Crystal record: CoCrTe4 (P21/c)

This crystal was modelled from CoCuTe4 (P21/c; itself made from NiS2 by substitution) by replacing Cu by Cr.

How was it computed?
The geometry is from PBEsol (VASP, 500 eV cutoff) under symmetry constraints. Values from the machine-learned potential PET-OMat-S follow a separate relaxation.

Computing times, on virtual CPUs of a shared server
Method | k-points | One run
PBEsol (VASP) | 5×5×5 | 3.4 min on 8 CPUs
PET-OMat-S | n/a | under 1 s on 1 CPU
One run is the wall time to compute the 12-atom cell from scratch, at fixed geometry with those k-points, plus any analysis of its bands, orbitals and charges, which differs between methods.

The spins were started parallel, and another order may lie lower.

Where are the atoms?
The crystal is monoclinic (P21/c). Its primitive cell in POSCAR format:
CoCrTe4
1.0
6.3221 0 0.0511
0 6.314 0
-0.1362 0 6.3319
Co Cr Te
2 2 8
Direct
0 0.5 0
0 0 0.5
0.5 0.5 0.5
0.5 0 0
0.1313 0.6346 0.6366
0.3626 0.3682 0.1291
0.1313 0.8654 0.1366
0.3626 0.1318 0.6291
0.8687 0.3654 0.3634
0.6374 0.6318 0.8709
0.8687 0.1346 0.8634
0.6374 0.8682 0.3709

What does the calculation predict?
Property | Method and value
Formation energy (eV/atom) | PET-OMat-S gives −0.153
Volume per atom (Å³) | PET-OMat-S gives 22.24
Bulk modulus (GPa) | PET-OMat-S gives 80

What is known of its stability?
At 0 K, PET-OMat-S finds no imaginary vibration at the zone centre.